Crystal record: Sr2Si3Al (P-6m2)

Sr2Si3Al was derived from Sr2Ga3Al (P-6m2) by replacing Ga by Si.

Method
Structure relaxed by r2SCAN in our DFT code. Relaxed separately: the hybrid HSE06 (our DFT code).

Computing times, on virtual CPUs of a shared AMD EPYC server
Method | k-points | One run
r2SCAN (our DFT code) | 9×9×4 | 36 s on 1 CPU
r2SCAN-L (VASP) | 9×9×4 | not given
r2SCAN+SOC (our DFT code) | 9×9×4 | 68 s on 1 CPU
HSE06 (our DFT code) | 7×7×3 | 43 s on 2 CPUs
HISS (our DFT code) | 7×7×3 | 44 s on 2 CPUs
One run is the wall time to compute the 6-atom cell from scratch, at fixed geometry with those k-points, plus any analysis of its bands, orbitals and charges, which differs between methods.

The plasma energy is the unscreened one, from the bands' slopes on the Fermi surface, which was sampled on a fine grid of its own, and not on the k-mesh. It is not the plasmon's energy, which is shifted by transitions between bands. Among metals that have been measured, Drude fits to optical data mostly come within 10% of such values for simple and noble metals. They are up to about 40% lower for transition metals and their compounds, and lower still for strongly correlated ones. The mean over directions is a root mean square, and can be far from the value in any one direction: here the values in the basal plane and along c differ by a factor of up to 2.0. The resistivity is only the part that phonons cause in a perfect, ordered crystal, by the Boltzmann equation with harmonic phonons and no thermal expansion. In tests, half of 74 compounds measured 1.1 to 2 times r2SCAN's value, or 1.2 to 2.1 times PBEsol's, in part from their defects. A quarter measured more, carbides often several times as much, and a few about a third less than was computed. The mean over directions is the inverse of the mean conductivity, and is near a polycrystal's value. HSE06 tends to make a metal's bands too wide and its moments too large, so a GGA is often nearer to measurement.

Structure
The crystal is hexagonal (P-6m2). Its primitive cell in POSCAR format:
Sr2Si3Al
1.0
4.2036 0 0
-2.1018 3.6404 0
0 0 9.3785
Al Si Sr
1 3 2
Direct
0.6667 0.3333 0.5
0.3333 0.6667 0
0.3333 0.6667 0.5
0.6667 0.3333 0
0 0 0.2402
0 0 0.7598

Properties
Method | Formation energy (eV/atom) | Volume per atom (Å³) | Resistivity from phonons at 300 K (mean over directions), in μΩ cm | Drude plasma energy (mean over directions), in eV
r2SCAN | −0.417 | 23.92 | 46.8 | 4.63
HSE06 | −0.348 | 23.74 | n/a | n/a

It has no band gap in r2SCAN. It has none in HSE06 or HISS either.

Stability
At 0 K, r2SCAN finds no imaginary vibration in a supercell of 192 atoms.